Relaxed structures: HfSnO4

Films of HfSnO4 were cut with (110) or (101) faces. Each has the bulk's composition, and bare surfaces. The in-plane lattice was held at the bulk's, and all atoms relaxed.

HfSnO4 (I41/amd), relaxed in PBE:
{"group": "I4_1/amd", "origin": 2, "cell": {"a": 6.828, "c": 6.87}, "sites": [["Hf", "4b", 0, 0.25, 0.375], ["O", "16h", 0, 0.0586, 0.6632], ["Sn", "4a", 0, 0.25, 0.875]]}

The (110) surface of HfSnO4 (I41/amd), 9.6 Å film, relaxed in PBE:
24
Lattice="5.9255 -0.0089 0 -1.9342 5.6009 0 0 0 22.0619" pbc="T T F"
O 4.336 1.027 6.371
O -0.345 4.565 6.371
Sn -0.967 2.8 7.151
Hf 2.963 -0.004 7.52
O 3.419 2.338 8.361
O 0.572 3.254 8.361
O 1.58 0.68 8.841
O 2.412 4.912 8.841
Sn 0 0 9.829
Hf 1.996 2.796 9.8
O 0.159 1.651 10.849
O 3.833 3.941 10.849
O 3.121 1.646 11.213
O 0.87 3.946 11.213
Sn 2.963 -0.004 12.233
Hf -0.967 2.8 12.261
O 4.542 0.675 13.221
O -0.551 4.917 13.221
O 0.457 2.343 13.701
O 3.535 3.249 13.701
Hf 0 0 14.542
Sn 1.996 2.796 14.911
O 1.373 1.031 15.69
O 2.618 4.561 15.69

The (101) surface of HfSnO4 (I41/amd), 9.7 Å film, relaxed in PBE:
24
Lattice="5.9255 0.0045 0 -1.9956 5.5793 0 0 0 21.4591" pbc="T T F"
O 2.142 0.29 6.562
O 4.38 3.47 6.562
O 4.865 0.751 6.96
Hf 3.166 1.947 7.031
Sn 0.007 4.17 7.494
O 1.612 3.04 7.775
Sn 5.097 0.588 8.851
O 3.446 1.749 9.051
O 0.099 4.105 9.552
O 0.719 1.119 9.886
O 3.119 4.529 9.886
Hf 1.948 2.804 10.218
Hf -0.905 4.812 11.241
O 2.319 0.917 11.573
O 3.849 3.091 11.573
O 0.944 3.51 11.907
O 5.518 0.291 12.408
Sn 3.867 1.453 12.609
O -0.569 4.575 13.684
Sn 1.036 3.446 13.965
Hf 5.798 0.094 14.428
O 4.099 1.29 14.499
O 0.897 1.747 14.898
O 2.588 4.15 14.898
